Crystal record: In3AlP2Sb2 (C2)

In3AlP2Sb2 was built from In3AlP2As2 (Cmm2; itself made from InAs by substitution) by replacing As by Sb, then rearranging the Al and In atoms into a pattern of space group C2.

We optimised the atoms and lattice with plane-wave r2SCAN in VASP, keeping the symmetry. We then ran the hybrid HSE06 (VASP) on the result. For comparison we relaxed it with PBEsol (VASP).

Computing times, on virtual CPUs of a shared Intel Xeon server
Method | k-points | One run
r2SCAN (VASP) | 4×4×4 | not given
r2SCAN (GPAW) | 4×4×4 | 39 min on 8 CPUs
PBEsol (VASP) | 4×4×4 | not given
HSE06 (VASP) | 2×2×2 | not given
One run is the wall time to compute the 16-atom cell from scratch, at fixed geometry with those k-points, plus any analysis of its bands, orbitals and charges, which differs between methods.

Spin-orbit coupling is left out of the properties listed below, though the crystal holds Sb. The formation energy's elemental references include orthorhombic P.

The crystal is monoclinic, C2 (No. 5), with a = 12.231 Å, b = 12.241 Å, c = 8.664 Å, β = 134.9°. Its sites are Al 4c (0.0144, 0.8750, 0.280); In 4c (0.0148, 0.3744, 0.279), 4c (0.2380, 0.1251, 0.727), 4c (0.2598, 0.1252, 0.271); P 2b (0, 0.9899, 1/2), 2b (0, 0.5010, 1/2), 4c (0.2615, 0.2548, 0.511); Sb 4c (0.2586, 0.2560, 0.008), 2a (0, 0.9897, 0), 2a (0, 0.4986, 0).

Band gap (eV): r2SCAN gives 0.37, HSE06 gives 0.70, PBEsol gives 0.00
Formation energy (eV/atom): r2SCAN gives −0.282, PBEsol gives −0.124
Volume per atom (Å³): r2SCAN gives 28.73, PBEsol gives 28.37
Harmonic-mean electron mass (m_e): r2SCAN gives 0.061
Harmonic-mean hole mass (m_e): r2SCAN gives 0.12

In r2SCAN the gap is direct in this ordered cell; the valence edge is mainly Sb p and P p; the conduction edge is mainly In s and P s.

At 0 K, the machine-learned potential PET-MAD-S 1.6+D3(BJ) finds no imaginary vibration at the zone centre. In r2SCAN another ordering, of space group Cmm2, lies 7 meV/atom lower.